Trigonal GaAl4AsSb4 from first principles

The starting structure is that of AlSb (F-43m), with 1/5 of the Sb replaced by As and 1/5 of the Al replaced by Ga in one ordered arrangement.

The geometry is from r2SCAN (VASP, 520 eV cutoff) under symmetry constraints. Single-point runs followed with TASK (VASP). Values from PBEsol (VASP) and the machine-learned potential PET-OMAD-S follow a separate relaxation.

Computing times, on virtual CPUs of a shared AMD EPYC server
Method | k-points | One run
r2SCAN (VASP) | 7×7×7 | 3.2 min on 4 CPUs
PBEsol (VASP) | 7×7×7 | 2.6 min on 2 CPUs
TASK (VASP) | 7×7×7 | 4.7 min on 2 CPUs
PET-OMAD-S | n/a | under 1 s on 1 CPU
One run is the wall time to compute the 10-atom cell from scratch, at fixed geometry with those k-points, plus any analysis of its bands, orbitals and charges, which differs between methods.

Spin-orbit coupling is left out of the properties listed below, though the crystal holds Sb. TASK is a meta-GGA for band gaps, whose exchange depends strongly on the kinetic energy density, with LDA correlation.

The crystal is trigonal (R3m). Its primitive cell in extended XYZ format, in Å:
10
Lattice="4.3081 0 0 -2.1541 -3.7309 0 0 2.4873 -17.5572" pbc="T T T"
Al 0 0 -0.001
Al 0 -2.487 -3.601
Al 0 0 -10.363
Al 2.154 1.244 -13.96
Ga 2.154 -1.244 -7.175
As 0 0 -7.902
Sb 0 -2.487 -0.926
Sb 2.154 -1.244 -4.514
Sb 2.154 1.244 -11.29
Sb 2.154 -1.244 -14.887

Ga has 3 As at 2.59 and 1 Sb at 2.66 Å.

At 0 K, PET-OMAD-S finds no imaginary vibration in a supercell of 40 atoms.

Property | r2SCAN | PBEsol | PET-OMAD-S | TASK
Band gap (eV) | 0.03 | 0.00 | n/a | 0.41
Formation energy (eV/atom) | −0.275 | −0.131 | −0.141 | n/a
Volume per atom (Å³) | 28.22 | 28.04 | 27.87 | n/a
Bulk modulus (GPa) | n/a | n/a | 52 | n/a

The r2SCAN gap is so narrow that the bands may be crossed or inverted.